Relaxed structures: Cu2HgSnSe4

In Cu2HgSnSe4, one Se atom in 16 was replaced by S, Cl or Bi. All runs used one cell of 32 atoms, in which the atoms and the lattice relaxed.

Cu2HgSnSe4 (I-42m), relaxed in PBE0:
{"group": "I-42m", "cell": {"a": 5.875, "c": 11.515}, "sites": [["Cu", "4d", 0, 0.5, 0.25], ["Hg", "2a", 0, 0, 0], ["Se", "8i", 0.2412, 0.2412, 0.6381], ["Sn", "2b", 0, 0, 0.5]]}

S substituting for Se in Cu2HgSnSe4 (I-42m), 1 in 16, relaxed in r2SCAN:
32
Lattice="5.8495 -5.8495 0.0054 -5.8514 -5.8514 0 -0.0043 5.8558 -11.4394" pbc="T T T"
Hg -0.014 0.014 -11.401
Sn -2.916 2.916 -11.423
Se 1.502 -4.356 -9.799
Se -1.547 -1.488 -9.796
Se 4.356 -1.502 -9.799
Se 1.488 1.547 -9.796
Cu -0.009 -2.91 -8.601
Cu 2.91 0.009 -8.601
Cu -3.026 -0.066 -8.475
Cu 0.066 3.026 -8.475
Se -1.418 -4.433 -7.361
Se -1.416 1.416 -7.363
S -4.455 -1.396 -7.299
Se 1.416 -1.416 -7.345
Sn 0.018 -5.87 -5.756
Hg -2.949 -2.902 -5.778
Hg 2.928 -2.928 -5.73
Sn -0.006 0.006 -5.726
Se -1.401 -7.277 -4.116
Se 1.425 -4.45 -4.116
Se -4.423 -4.418 -4.119
Se -1.433 -1.428 -4.119
Cu -2.917 -5.85 -2.884
Cu -0.001 -2.934 -2.884
Cu 0.01 -8.774 -2.849
Cu 2.923 -5.862 -2.849
Se 1.504 -7.355 -1.586
Se -1.501 -4.351 -1.627
Se 4.347 -4.347 -1.621
Se 1.51 -1.51 -1.647
Sn 2.923 -2.923 -0.001
Hg 0.008 -0.008 -0.006

S substituting for Se in Cu2HgSnSe4 (I-42m), 1 in 16, relaxed in PBEsol:
32
Lattice="5.8015 -5.8015 0.0056 -5.8031 -5.8031 0 -0.0047 5.8078 -11.3678" pbc="T T T"
Sn -2.892 2.892 -11.351
Hg -0.015 0.015 -11.332
Se 1.477 -4.332 -9.718
Se -1.524 -1.46 -9.715
Se 4.332 -1.477 -9.718
Se 1.46 1.524 -9.715
Cu -0.011 -2.883 -8.547
Cu 2.883 0.011 -8.547
Cu -3.001 -0.063 -8.422
Cu 0.063 3.001 -8.422
Se -1.421 -4.383 -7.334
S -4.405 -1.398 -7.271
Se 1.418 -1.418 -7.316
Se -1.415 1.415 -7.34
Sn 0.017 -5.821 -5.72
Hg -2.93 -2.873 -5.745
Hg 2.908 -2.908 -5.695
Sn -0.006 0.006 -5.689
Se -1.402 -7.23 -4.071
Se -4.373 -4.369 -4.076
Se 1.427 -4.401 -4.071
Se -1.434 -1.43 -4.076
Cu -2.893 -5.803 -2.867
Cu 0 -2.91 -2.867
Cu 0.011 -8.703 -2.831
Cu 2.9 -5.814 -2.831
Se 1.486 -1.486 -1.653
Se 1.479 -7.282 -1.593
Se -1.476 -4.327 -1.636
Se 4.325 -4.325 -1.629
Sn 2.9 -2.9 0
Hg 0.008 -0.008 -0.005

S substituting for Se in Cu2HgSnSe4 (I-42m), 1 in 16, relaxed in HSE06:
32
Lattice="5.8612 -5.8612 0.0065 -5.8661 -5.8661 0 -0.004 5.8701 -11.4854" pbc="T T T"
Sn -2.924 2.924 -11.47
Hg -0.017 0.017 -11.448
Se 1.511 -4.358 -9.879
Se -1.557 -1.497 -9.876
Se 4.358 -1.511 -9.879
Se 1.497 1.557 -9.876
Cu -0.01 -2.916 -8.637
Cu 2.916 0.01 -8.637
Cu -3.034 -0.068 -8.51
Cu 0.068 3.034 -8.51
Se -1.415 -4.451 -7.353
Se -1.413 1.413 -7.36
S -4.471 -1.395 -7.272
Se 1.413 -1.413 -7.338
Sn 0.014 -5.881 -5.776
Hg -2.949 -2.918 -5.786
Hg 2.935 -2.935 -5.756
Sn -0.007 0.007 -5.754
Se -1.401 -7.286 -4.173
Se 1.42 -4.465 -4.173
Se -4.445 -4.438 -4.175
Se -1.429 -1.421 -4.175
Cu 0.007 -8.792 -2.858
Cu -2.926 -5.864 -2.894
Cu 2.926 -5.873 -2.858
Cu -0.002 -2.94 -2.894
Se 1.512 -7.378 -1.553
Se -1.513 -4.353 -1.594
Se 4.347 -4.347 -1.588
Se 1.518 -1.518 -1.612
Sn 2.928 -2.928 0
Hg 0.005 -0.005 -0.006

S substituting for Se in Cu2HgSnSe4 (I-42m), 1 in 16, relaxed in PBE0:
32
Lattice="5.8555 -5.8555 0.0066 -5.8607 -5.8607 0 -0.0039 5.8646 -11.4805" pbc="T T T"
Sn -2.921 2.921 -11.465
Hg -0.017 0.017 -11.442
Se 1.51 -4.353 -9.876
Se -1.557 -1.496 -9.873
Se 4.353 -1.51 -9.876
Se 1.496 1.557 -9.873
Cu -0.01 -2.913 -8.633
Cu 2.913 0.01 -8.633
Cu -3.032 -0.068 -8.506
Cu 0.068 3.032 -8.506
Se -1.411 1.411 -7.355
Se -1.413 -4.448 -7.348
S -4.467 -1.393 -7.267
Se 1.411 -1.411 -7.334
Sn 0.014 -5.875 -5.773
Hg -2.946 -2.914 -5.784
Hg 2.932 -2.932 -5.754
Sn -0.007 0.007 -5.751
Se -1.4 -7.279 -4.173
Se 1.419 -4.461 -4.173
Se -4.441 -4.434 -4.175
Se -1.427 -1.419 -4.175
Cu 0.007 -8.784 -2.857
Cu -2.923 -5.859 -2.893
Cu 2.923 -5.868 -2.857
Cu -0.002 -2.937 -2.893
Se -1.512 -4.349 -1.592
Se 4.342 -4.342 -1.586
Se 1.517 -1.517 -1.61
Se 1.511 -7.371 -1.55
Sn 2.925 -2.925 0
Hg 0.005 -0.005 -0.006

Cl substituting for Se in Cu2HgSnSe4 (I-42m), 1 in 16, spin-polarized, relaxed in r2SCAN:
32
Lattice="5.8642 -5.8642 -0.0827 -5.8426 -5.8426 0 0.071 5.7716 -11.5501" pbc="T T T"
Hg 0.075 -5.917 -11.584
Sn 3.008 -3.008 -11.608
Se 1.586 -4.416 -9.962
Se -1.363 -1.591 -10.011
Se 4.416 -1.586 -9.962
Se 1.591 1.363 -10.011
Cu -2.743 -0.05 -8.801
Cu 0.05 2.743 -8.801
Cu 0.089 -3.001 -8.674
Cu 3.001 -0.089 -8.674
Cl -4.149 -1.693 -7.716
Se -1.277 -4.566 -7.461
Se 1.477 -1.477 -7.422
Se -1.405 1.405 -7.417
Sn 0.212 -6.055 -5.772
Sn 0.035 -0.035 -5.829
Hg -2.579 -3.263 -5.653
Hg 3.009 -3.009 -5.736
Se -4.507 -4.343 -4.175
Se -1.499 -1.336 -4.175
Se -1.514 -7.195 -4.113
Se 1.353 -4.328 -4.113
Cu -0.073 -8.713 -2.946
Cu -3.024 -5.767 -2.891
Cu 2.871 -5.769 -2.946
Cu -0.076 -2.819 -2.891
Se 1.539 -7.382 -1.734
Se 4.353 -4.353 -1.672
Se -1.53 -4.312 -1.65
Se 1.466 -1.466 -1.626
Hg 0.029 -5.871 -0.133
Sn 2.925 -2.925 -0.048

Cl substituting for Se in Cu2HgSnSe4 (I-42m), 1 in 16, spin-polarized, relaxed in PBEsol:
32
Lattice="5.8198 -5.8198 -0.0719 -5.7962 -5.7962 0 0.0594 5.7368 -11.4647" pbc="T T T"
Hg 0.084 -5.88 -11.5
Sn 2.982 -2.982 -11.512
Se 1.548 -4.386 -9.86
Se -1.356 -1.553 -9.908
Se 4.386 -1.548 -9.86
Se 1.553 1.356 -9.908
Cu -2.752 -0.045 -8.719
Cu 0.045 2.752 -8.719
Cu 0.074 -2.969 -8.609
Cu 2.969 -0.074 -8.609
Cl -4.118 -1.678 -7.658
Se -1.284 -4.512 -7.411
Se 1.473 -1.473 -7.388
Se -1.415 1.415 -7.381
Sn 0.028 -0.028 -5.784
Sn 0.22 -6.016 -5.737
Hg 2.972 -2.972 -5.7
Hg -2.572 -3.225 -5.604
Se -1.513 -7.15 -4.065
Se -4.468 -4.291 -4.116
Se 1.353 -4.283 -4.065
Se -1.505 -1.328 -4.116
Cu -0.078 -8.644 -2.914
Cu -2.996 -5.71 -2.876
Cu 2.848 -5.718 -2.914
Cu -0.087 -2.8 -2.876
Se 1.52 -7.316 -1.731
Se -1.495 -4.301 -1.654
Se 4.338 -4.338 -1.662
Se 1.452 -1.452 -1.647
Hg 0.036 -5.833 -0.117
Sn 2.904 -2.904 -0.042

Cl substituting for Se in Cu2HgSnSe4 (I-42m), 1 in 16, spin-polarized, relaxed in PBE0:
32
Lattice="5.8877 -5.8877 -0.0745 -5.8554 -5.8554 0 0.0578 5.7977 -11.5758" pbc="T T T"
Hg 0.058 -5.914 -11.589
Sn 3.018 -3.018 -11.634
Se -1.39 -1.591 -10.075
Se 1.591 1.39 -10.075
Se 1.601 -4.415 -10.017
Se 4.415 -1.601 -10.017
Cu -2.762 -0.042 -8.809
Cu 0.042 2.762 -8.809
Cu 0.079 -2.988 -8.704
Cu 2.988 -0.079 -8.704
Cl -4.163 -1.693 -7.668
Se -1.293 -4.563 -7.452
Se 1.466 -1.466 -7.394
Se -1.415 1.415 -7.383
Sn 0.173 -6.029 -5.789
Sn 0.029 -0.029 -5.848
Hg -2.606 -3.25 -5.67
Hg 2.998 -2.998 -5.727
Se -1.492 -7.224 -4.153
Se -4.506 -4.382 -4.229
Se 1.369 -4.363 -4.153
Se -1.473 -1.349 -4.229
Cu -0.052 -8.752 -2.949
Cu -3.025 -5.797 -2.883
Cu 2.897 -5.804 -2.949
Cu -0.058 -2.83 -2.883
Se 1.56 -7.416 -1.687
Se 4.365 -4.365 -1.636
Se -1.533 -4.323 -1.618
Se 1.476 -1.476 -1.571
Hg 0.034 -5.889 -0.127
Sn 2.936 -2.936 -0.052

Bi substituting for Se in Cu2HgSnSe4 (I-42m), 1 in 16, relaxed in r2SCAN:
32
Lattice="5.8903 -5.8903 -0.0072 -5.8529 -5.8529 0 -0.0117 5.8646 -11.6437" pbc="T T T"
Hg 0.016 -5.869 -11.608
Sn -2.914 -2.939 -11.637
Se 1.563 -4.347 -10.001
Se 4.347 -1.563 -10.001
Se -1.388 -1.548 -10.04
Se 1.548 1.388 -10.04
Cu -2.657 0.169 -8.926
Cu -0.169 2.657 -8.926
Cu 0.013 -3.012 -8.662
Cu 3.012 -0.013 -8.662
Bi -4.393 -1.459 -7.783
Se 1.419 -1.419 -7.471
Se -1.421 -4.432 -7.36
Se -1.458 1.458 -7.339
Sn 0.051 -5.904 -5.797
Hg -3.035 -2.818 -5.793
Sn 0.024 -0.024 -5.774
Hg 2.849 -2.849 -5.723
Se -1.43 -7.261 -4.124
Se -4.431 -4.457 -4.124
Se 1.408 -4.423 -4.124
Se -1.396 -1.421 -4.124
Cu -0.006 -8.829 -2.95
Cu 2.976 -5.847 -2.95
Cu -2.935 -5.858 -2.856
Cu 0.005 -2.918 -2.856
Se 1.534 -7.387 -1.762
Se 4.378 -4.378 -1.616
Se -1.521 -4.332 -1.627
Se 1.506 -1.506 -1.582
Sn 2.912 -8.765 -0.054
Hg 0.042 -5.895 -0.13

Bi substituting for Se in Cu2HgSnSe4 (I-42m), 1 in 16, relaxed in PBEsol:
32
Lattice="5.8313 -5.8313 -0.0105 -5.8051 -5.8051 0 -0.0029 5.808 -11.5766" pbc="T T T"
Sn -2.893 -2.912 -11.577
Hg 0.018 -5.823 -11.537
Se -1.353 -1.536 -9.964
Se 1.536 1.353 -9.964
Se 1.542 -4.33 -9.922
Se 4.33 -1.542 -9.922
Cu -2.605 0.168 -8.884
Cu -0.168 2.605 -8.884
Cu 0.019 -2.996 -8.613
Cu 2.996 -0.019 -8.613
Bi -4.342 -1.464 -7.772
Se 1.418 -1.418 -7.461
Se -1.42 -4.385 -7.331
Se -1.458 1.458 -7.296
Sn 0.06 -5.865 -5.765
Hg -2.995 -2.81 -5.753
Hg 2.816 -2.816 -5.698
Sn 0.03 -0.03 -5.742
Se -1.44 -7.202 -4.09
Se -4.389 -4.396 -4.087
Se 1.397 -4.365 -4.09
Se -1.41 -1.416 -4.087
Cu -0.025 -8.744 -2.928
Cu 2.939 -5.781 -2.928
Cu -2.916 -5.797 -2.84
Cu -0.008 -2.889 -2.84
Se 1.495 -7.3 -1.782
Se -1.501 -4.304 -1.63
Se 4.348 -4.348 -1.624
Se 1.472 -1.472 -1.605
Sn 2.869 -8.674 -0.054
Hg 0.036 -5.841 -0.119

Bi substituting for Se in Cu2HgSnSe4 (I-42m), 1 in 16, relaxed in HSE06:
32
Lattice="5.9494 -5.9494 -0.0075 -5.8551 -5.8551 0 -0.0397 5.8948 -11.6152" pbc="T T T"
Hg 0.061 -5.916 -11.588
Sn -2.914 -2.942 -11.615
Se 1.598 -4.372 -10.01
Se -1.407 -1.558 -10.041
Se 4.372 -1.598 -10.01
Se 1.558 1.407 -10.041
Cu -2.634 0.221 -8.94
Cu -0.221 2.634 -8.94
Cu 0.027 -3.026 -8.628
Cu 3.026 -0.027 -8.628
Bi -4.407 -1.448 -7.765
Se 1.42 -1.42 -7.391
Se -1.415 -4.44 -7.287
Se -1.471 1.471 -7.261
Sn 0.076 -5.931 -5.835
Hg -3.04 -2.815 -5.805
Sn 0.017 -0.017 -5.749
Hg 2.848 -2.848 -5.647
Se -1.369 -7.283 -4.145
Se -4.439 -4.461 -4.145
Se 1.428 -4.486 -4.145
Se -1.394 -1.416 -4.145
Cu 0.037 -8.881 -2.941
Cu -2.914 -5.881 -2.88
Cu 3.026 -5.892 -2.941
Cu 0.026 -2.941 -2.88
Se 1.585 -7.44 -1.694
Se 4.422 -4.422 -1.558
Se -1.514 -4.341 -1.588
Se 1.538 -1.538 -1.546
Sn 2.979 -8.835 -0.055
Hg 0.061 -5.916 -0.125
